CrRuFe2P4 (Pm)

CrRuFe2P4 was derived from RuFeP2 (Pmc21) by replacing 50% of the Ru by Os in an ordered pattern, then replacing Os by Cr.

Method
We optimised the atoms and lattice with plane-wave r2SCAN in our DFT code, keeping the symmetry. We then ran the hybrid HSE06 (our DFT code) on the result. For comparison we relaxed it with PBEsol (our DFT code).

Computing times, on virtual CPUs of a shared AMD EPYC server
Method | k-points | One run
r2SCAN (our DFT code) | 11×6×7 | 2.9 min on 2 CPUs
r2SCAN (GPAW) | 11×6×7 | not given
PBEsol (our DFT code) | 11×6×7 | 2.9 min on 1 CPU
r2SCAN+SOC (VASP) | 11×6×7 | not given
TM (VASP) | 11×6×7 | not given
LAK (VASP) | 11×6×7 | not given
HSE06 (our DFT code) | 9×5×6 | 6.7 min on 6 CPUs
HSEsol (our DFT code) | 9×5×6 | 5.6 min on 6 CPUs
PBEsol+DMFT (w2dynamics) | 12×6×6 | not given
One run is the wall time to compute the 8-atom cell from scratch, at fixed geometry with those k-points, plus any analysis of its bands, orbitals and charges, which differs between methods. DMFT's k-points and times are for primitive cells, which can have fewer atoms, and one run covers its bands and all the iterations of its loop.

r2SCAN tends to overstate a metal's moments. The formation energy's elemental references include orthorhombic P. HSE06 tends to make a metal's bands too wide and its moments too large, so a GGA is often nearer to measurement. The density of states is a broadened average over interpolated bands, and can be 20% or more from the value at the Fermi level itself. Bulk CrRuFe2P4 was computed with parallel spins. At its relaxed geometry under PBEsol, one antiparallel start ends within 15 meV per magnetic atom, so the true order is left open. That test may not hold for r2SCAN, which finds much larger moments.

Structure
The crystal is monoclinic (Pm). Its primitive cell in extended XYZ format, in Å:
8
Lattice="3.0951 0 0 0 5.9095 -0.0041 0 -0.0037 5.2833" pbc="T T T"
P 0 1.78 1.625
P 0 4.102 4.312
P 1.548 1.008 3.658
P 1.548 4.875 0.952
Fe 0 0.288 5.276
Fe 0 5.667 2.628
Cr 1.548 2.644 0.004
Ru 1.548 3.258 2.63

Properties
Formation energy (eV/atom): r2SCAN gives −0.470, PBEsol gives −0.685
Spin moment per atom (μB): r2SCAN gives 0.28, HSE06 gives 0.52, PBEsol gives 0.24
Volume per atom (Å³): r2SCAN gives 12.08, PBEsol gives 11.70
Density of states at E_F (states/eV per atom): r2SCAN gives 0.27, HSE06 gives 0.22, PBEsol gives 0.50

It has no band gap in r2SCAN, and the states at the Fermi level are mainly Fe d, Cr d and Ru d. It has none in HSE06 or HSEsol either. The hybrid HSE06 in the program VASP has no result, as it failed a test of convergence. Dynamical mean-field theory (PBEsol+DMFT in w2dynamics; U = 4.5 eV and J = 0.7 eV on Cr d; U = 6.6 eV and J = 0.82 eV on Fe d; U = 4.7 eV and J = 0.62 eV on Ru d; a static U of 2 eV on P p) describes the paramagnet at 600 K. Such results depend on U and J, and some true Mott insulators stay metals. The paramagnet is a metal whose quasiparticles are damped, so its mass enhancement is rough. It has a mass enhancement of 1.8 and unscreened d moments of up to 0.9 μB.

Stability
At 0 K, the machine-learned potential MACE-MPA-0 finds it unstable, with imaginary vibration in a supercell of 32 atoms (down to 71i cm⁻¹).